Hexagonal Eu4Ag3InAs4 from first principles

The starting structure is that of EuAgAs (P6_3/mmc), with 1/4 of the Ag replaced by In in one ordered arrangement.

Structure relaxed by LDA in the program VASP. Relaxed separately: the machine-learned potential MACE-MPA-0.

Computing times, on virtual CPUs of a shared server
Method | k-points | One run
LDA (VASP) | 8×8×2 | 16 min on 16 CPUs
MACE-MPA-0 | n/a | under 1 s on 1 CPU
One run is the wall time to compute the 12-atom cell from scratch, at fixed geometry with those k-points, plus any analysis of its bands, orbitals and charges, which differs between methods.

A machine-learned potential finds that this structure, once disturbed, distorts and gains at least 43 meV per atom. LDA: Without U the 4f levels lie too near the Fermi level. The spins were started parallel, and another order may lie lower. The k-mesh alone can make changes of about 3% in the density of states, so its trend here is hardly resolved.

data_Eu4Ag3InAs4
_symmetry_space_group_name_H-M 'P-6m2'
_symmetry_Int_Tables_number 187
_cell_length_a 4.464
_cell_length_b 4.464
_cell_length_c 15.377
_cell_angle_alpha 90
_cell_angle_beta 90
_cell_angle_gamma 120
loop_
_atom_site_label
_atom_site_fract_x
_atom_site_fract_y
_atom_site_fract_z
As1 0.3333 0.6667 0
As2 0 0 0.2596
As3 0.3333 0.6667 0.5
Ag1 0.3333 0.6667 0.2508
Ag2 0 0 0.5
In1 0 0 0
Eu1 0.6667 0.3333 0.1327
Eu2 0.6667 0.3333 0.3773

Method | Formation energy (eV/atom) | Spin moment per atom (μB) | Volume per atom (Å³) | Bulk modulus (GPa)
LDA | −0.759 | 2.29 | 22.11 | n/a
MACE-MPA-0 | −0.713 | n/a | 25.01 | 50

It has no band gap in LDA, and the states at the Fermi level are mainly Eu f. SCAN in the program VASP has no result, as it failed a test of convergence.

At 0 K, MACE-MPA-0 finds it unstable, with imaginary vibration at the zone centre (down to 27i cm⁻¹).